Relaxed structures: HfZr2TiN4

In HfZr2TiN4, every Ti atom was replaced by Al or Nb. Each began in the structure of HfZr2TiN4, and the atoms and the lattice relaxed within its symmetry.

HfZr2TiN4 (I-4m2), relaxed in PBE (SIESTA):
{"group": "I-4m2", "cell": {"a": 4.526, "c": 9.021}, "sites": [["Hf", "2c", 0, 0.5, 0.25], ["N", "4e", 0, 0, 0.245], ["N", "4f", 0, 0.5, 0.0032], ["Ti", "2a", 0, 0, 0], ["Zr", "2b", 0, 0, 0.5], ["Zr", "2d", 0, 0.5, 0.75]]}

HfZr2AlN4 (I-4m2), relaxed in PBE (SIESTA):
{"group": "I-4m2", "cell": {"a": 4.521, "c": 8.942}, "sites": [["Al", "2a", 0, 0, 0], ["Hf", "2c", 0, 0.5, 0.25], ["N", "4e", 0, 0, 0.2267], ["N", "4f", 0, 0.5, 0.0025], ["Zr", "2b", 0, 0, 0.5], ["Zr", "2d", 0, 0.5, 0.75]]}

HfZr2NbN4 (I-4m2), relaxed in PBE (SIESTA):
{"group": "I-4m2", "cell": {"a": 4.549, "c": 9.093}, "sites": [["Hf", "2c", 0, 0.5, 0.25], ["N", "4e", 0, 0, 0.2504], ["N", "4f", 0, 0.5, 0.0031], ["Nb", "2a", 0, 0, 0], ["Zr", "2b", 0, 0, 0.5], ["Zr", "2d", 0, 0.5, 0.75]]}
